Relaxed structures: Li2TaNbO6

In Li2TaNbO6, a fraction x of the Li atoms was replaced by Na. Every composition used one cell of 10 atoms with 2 of these sites, and the atoms and the lattice relaxed.

Li2TaNbO6 (R3), relaxed in PBE (VASP):
{"group": "R3", "cell": {"a": 5.25, "c": 14.453}, "sites": [["Li", "3a", 0, 0, 0.355], ["Li", "3a", 0, 0, 0.6391], ["Nb", "3a", 0, 0, 0.1464], ["O", "9b", 0.0151, 0.6357, 0.4238], ["O", "9b", 0.0456, 0.3489, 0.9115], ["Ta", "3a", 0, 0, 0.8537]]}

NaLiTaNbO6 (R3), relaxed in PBE (VASP):
{"group": "R3", "cell": {"a": 5.324, "c": 15.289}, "sites": [["Li", "3a", 0, 0, 0.3706], ["Na", "3a", 0, 0, 0.6402], ["Nb", "3a", 0, 0, 0.8495], ["O", "9b", 0.0092, 0.3707, 0.4256], ["O", "9b", 0.0669, 0.7209, 0.9051], ["Ta", "3a", 0, 0, 0.1476]]}

NaLiTaNbO6 (R3), relaxed in PBEsol (SIESTA):
{"group": "R3", "cell": {"a": 5.279, "c": 14.875}, "sites": [["Li", "3a", 0, 0, 0.6405], ["Na", "3a", 0, 0, 0.3613], ["Nb", "3a", 0, 0, 0.1494], ["O", "9b", 0.0164, 0.6097, 0.4245], ["O", "9b", 0.0402, 0.3446, 0.9077], ["Ta", "3a", 0, 0, 0.8521]]}
